Crystal record: Mg2SnSe3 (P-3m1)

This crystal was built from Pb2SnS3 (P-3m1; itself made from PbS by substitution) by replacing S by Se, then replacing Pb by Mg.

Method
Structure relaxed by PBE in a DFT program. Also run on that structure: the hybrid HSEsol. Relaxed separately: the machine-learned potential SevenNet-0 and r2SCAN.

Computing times, on virtual CPUs of a shared Intel Xeon (Granite Rapids) server
Method | k-points | One run
PBE | 11×11×4 | 50 s on 1 CPU
r2SCAN | 11×11×4 | 2.1 min on 1 CPU
HSEsol | 6×6×2 | 2.6 min on 1 CPU
SevenNet-0 | n/a | under 1 s on 1 CPU
One run is the wall time to compute the 6-atom cell from scratch, at fixed geometry with those k-points, plus any analysis of its bands, orbitals and charges, which differs between methods.

Structure
data_Mg2SnSe3
_symmetry_space_group_name_H-M 'P-3m1'
_symmetry_Int_Tables_number 164
_cell_length_a 4.024
_cell_length_b 4.024
_cell_length_c 9.999
_cell_angle_alpha 90
_cell_angle_beta 90
_cell_angle_gamma 120
loop_
_atom_site_label
_atom_site_fract_x
_atom_site_fract_y
_atom_site_fract_z
Se1 0 0 0
Se2 0.3333 0.6667 0.3084
Sn1 0 0 0.5
Mg1 0.6667 0.3333 0.1566

Mg has 6 Se at 2.77 to 2.80 Å; Sn has 6 Se at 3.01 Å.

Properties
Property | PBE | HSEsol | SevenNet-0 | r2SCAN
Band gap (eV) | 0.67 | 1.13 | n/a | 0.97
Formation energy (eV/atom) | −0.934 | n/a | −0.923 | −1.064
Volume per atom (Å³) | 23.37 | n/a | 23.42 | 22.94
Bulk modulus (GPa) | 56 | n/a | 56 | n/a
Harmonic-mean electron mass (m_e) | 0.260 | n/a | n/a | 0.277
Harmonic-mean hole mass (m_e) | 0.30 | n/a | n/a | 0.36
Shear modulus (GPa) | 32 | n/a | 26 | n/a
Debye temperature from elasticity (K) | 298 | n/a | 274 | n/a
Highest TO phonon at Γ (cm⁻¹) | 287 | n/a | 273 | n/a

In PBE the gap is indirect; the valence edge is mainly Se p; the conduction edge is mainly Mg s and Sn p.

Stability
At 0 K, PBE finds no imaginary vibration at the zone centre.